Relaxed structures: Cd3Be2STe4

Shear strain was applied to Cd3Be2STe4 between [010] and [100]. The strain is the decrease of the right angle between them, in hundredths of a radian. Indices refer to the conventional cell of the ordered crystal (Cm). Only the atoms relaxed in the strained cells.

Cd3Be2STe4 (Cm), relaxed in PBEsol:
{"group": "Cm", "cell": {"a": 13.957, "b": 4.203, "c": 10.373, "beta": 118.34}, "sites": [["Be", "2a", 0.0005, 0, 0.0028], ["Be", "2a", 0.2924, 0.5, 0.2199], ["Cd", "2a", 0.1047, 0.5, 0.3761], ["Cd", "2a", 0.2126, 0, 0.8336], ["Cd", "2a", 0.3907, 0, 0.5752], ["S", "2a", 0.3004, 0.5, 0.4244], ["Te", "2a", 0.1083, 0.5, 0.6455], ["Te", "2a", 0.1977, 0, 0.0908], ["Te", "2a", 0.4221, 0, 0.8655], ["Te", "2a", 0.4706, 0.5, 0.2163]]}

Cd3Be2STe4 (Cm), relaxed in r2SCAN:
{"group": "Cm", "cell": {"a": 14.104, "b": 4.245, "c": 10.48, "beta": 118.3}, "sites": [["Be", "2a", 0.0007, 0, 0.0035], ["Be", "2a", 0.2921, 0.5, 0.2208], ["Cd", "2a", 0.1046, 0.5, 0.376], ["Cd", "2a", 0.2124, 0, 0.833], ["Cd", "2a", 0.3912, 0, 0.5754], ["S", "2a", 0.3004, 0.5, 0.4239], ["Te", "2a", 0.1084, 0.5, 0.6452], ["Te", "2a", 0.1975, 0, 0.0899], ["Te", "2a", 0.4218, 0, 0.8654], ["Te", "2a", 0.4709, 0.5, 0.2169]]}

Cd3Be2STe4 (Cm), relaxed in r2SCAN+D3(BJ):
{"group": "Cm", "cell": {"a": 14.011, "b": 4.214, "c": 10.424, "beta": 118.25}, "sites": [["Be", "2a", 0.0005, 0, 0.0031], ["Be", "2a", 0.2922, 0.5, 0.2205], ["Cd", "2a", 0.1047, 0.5, 0.3758], ["Cd", "2a", 0.2125, 0, 0.8339], ["Cd", "2a", 0.391, 0, 0.5756], ["S", "2a", 0.3006, 0.5, 0.4241], ["Te", "2a", 0.1086, 0.5, 0.6451], ["Te", "2a", 0.1974, 0, 0.0905], ["Te", "2a", 0.422, 0, 0.8652], ["Te", "2a", 0.4703, 0.5, 0.2163]]}

Cd3Be2STe4 (Cm), +1.5% shear strain between [010] and [100], relaxed in HSE06:
10
Lattice="-4.2374 -0.0318 0 2.1715 7.0571 -0.0062 2.1342 2.0971 -9.223" pbc="T T T"
Te 2.188 8.71 -7.998
Cd 2.164 5.921 -7.688
Te 0.048 5.368 -5.956
Cd 0.011 2.657 -5.309
S -2.102 2.11 -3.906
Cd 0.041 6.644 -3.47
Be -2.098 3.001 -2.032
Te -2.075 5.536 -1.998
Te 0.018 2.333 -0.833
Be 2.174 7.051 -0.042

Cd3Be2STe4 (Cm), +1.5% shear strain between [010] and [100], relaxed in PBEsol:
10
Lattice="-4.2028 -0.0315 0 2.1537 6.9945 0 2.1168 2.0704 -9.1296" pbc="T T T"
Te 2.171 8.624 -7.901
Cd 2.148 5.857 -7.61
Te 0.049 5.312 -5.893
Cd 0.011 2.621 -5.251
S -2.086 2.088 -3.875
Cd 0.04 6.589 -3.434
Be -2.082 2.982 -2.008
Te -2.058 5.487 -1.974
Te 0.018 2.313 -0.829
Be 2.156 6.988 -0.025

Cd3Be2STe4 (Cm), +1.5% shear strain between [010] and [100], relaxed in r2SCAN:
10
Lattice="-4.2451 -0.0319 0 2.1754 7.0686 -0.003 2.1381 2.0963 -9.2295" pbc="T T T"
Te 2.192 8.715 -7.99
Cd 2.17 5.922 -7.69
Te 0.049 5.373 -5.956
Cd 0.011 2.657 -5.311
S -2.106 2.113 -3.913
Cd 0.039 6.658 -3.473
Be -2.101 3.007 -2.039
Te -2.079 5.549 -2.004
Te 0.018 2.339 -0.831
Be 2.177 7.061 -0.035

Cd3Be2STe4 (Cm), +3% shear strain between [010] and [100], relaxed in HSE06:
10
Lattice="-4.2374 -0.0636 0.0001 2.2242 7.073 -0.0062 2.1498 2.113 -9.2231" pbc="T T T"
Te 2.258 8.726 -7.998
Cd 2.209 5.937 -7.688
Te 0.095 5.368 -5.956
Cd 0.023 2.657 -5.309
S -2.086 2.095 -3.906
Cd 0.082 6.644 -3.47
Be -2.077 2.986 -2.032
Te -2.03 5.52 -1.998
Te 0.036 2.333 -0.833
Be 2.228 7.067 -0.042

Cd3Be2STe4 (Cm), +3% shear strain between [010] and [100], relaxed in PBEsol:
10
Lattice="-4.2028 -0.063 0 2.2061 7.0103 0 2.1322 2.0862 -9.1296" pbc="T T T"
Te 2.24 8.639 -7.901
Cd 2.194 5.872 -7.61
Te 0.098 5.312 -5.893
Cd 0.021 2.621 -5.251
S -2.07 2.072 -3.875
Cd 0.08 6.589 -3.434
Be -2.063 2.967 -2.008
Te -2.014 5.472 -1.975
Te 0.036 2.313 -0.829
Be -1.993 6.94 -0.025

Cd3Be2STe4 (Cm), +3% shear strain between [010] and [100], relaxed in r2SCAN:
10
Lattice="-4.2451 -0.0637 0 2.2283 7.0845 -0.003 2.1537 2.1122 -9.2295" pbc="T T T"
Te 2.261 8.731 -7.989
Cd 2.217 5.938 -7.69
Te 0.099 5.373 -5.956
Cd 0.022 2.657 -5.311
S -2.09 2.098 -3.913
Cd 0.079 6.659 -3.473
Be -2.08 2.992 -2.039
Te -2.036 5.533 -2.004
Te 0.036 2.339 -0.831
Be -2.013 7.013 -0.035

Cd3Be2STe4 (Cm), +4.5% shear strain between [010] and [100], relaxed in HSE06:
10
Lattice="-4.2374 -0.0954 0.0001 2.277 7.0889 -0.0062 2.1653 2.1289 -9.2231" pbc="T T T"
Te 2.327 8.741 -7.997
Cd 2.255 5.952 -7.688
Te 0.143 5.367 -5.956
Cd 0.034 2.657 -5.309
S -2.069 2.08 -3.906
Cd 0.123 6.645 -3.471
Be -2.056 2.971 -2.033
Te -1.986 5.505 -1.998
Te 0.054 2.332 -0.833
Be -1.954 6.987 -0.042

Cd3Be2STe4 (Cm), +4.5% shear strain between [010] and [100], relaxed in PBEsol:
10
Lattice="-4.2028 -0.0946 0 2.2584 7.026 0 2.1476 2.1019 -9.1296" pbc="T T T"
Te 2.31 8.654 -7.9
Cd 2.241 5.887 -7.61
Te 0.146 5.311 -5.893
Cd 0.032 2.621 -5.251
S -2.054 2.058 -3.875
Cd 0.12 6.59 -3.435
Be -2.044 2.952 -2.008
Te -1.971 5.457 -1.975
Te 0.054 2.312 -0.829
Be -1.938 6.924 -0.025

Cd3Be2STe4 (Cm), +4.5% shear strain between [010] and [100], relaxed in r2SCAN:
10
Lattice="-4.2451 -0.0956 0 2.2812 7.1004 -0.003 2.1692 2.1281 -9.2295" pbc="T T T"
Te 2.331 8.746 -7.989
Cd 2.264 5.953 -7.69
Te 0.148 5.372 -5.956
Cd 0.033 2.657 -5.311
S -2.073 2.082 -3.913
Cd 0.118 6.659 -3.474
Be -2.059 2.976 -2.04
Te -1.993 5.518 -2.005
Te 0.054 2.338 -0.831
Be -1.958 6.997 -0.035

Cd3Be2STe4 (Cm), +4.5% shear strain between [010] and [100], relaxed in r2SCAN+D3(BJ):
10
Lattice="-4.2144 -0.0949 0 2.2646 7.053 -0.0033 2.1535 2.1143 -9.183" pbc="T T T"
Te 2.315 8.692 -7.947
Cd 2.253 5.911 -7.659
Te 0.152 5.34 -5.925
Cd 0.031 2.636 -5.286
S -2.058 2.071 -3.895
Cd 0.112 6.617 -3.455
Be -2.047 2.959 -2.026
Te -1.982 5.476 -1.989
Te 0.054 2.319 -0.832
Be -1.944 6.949 -0.031
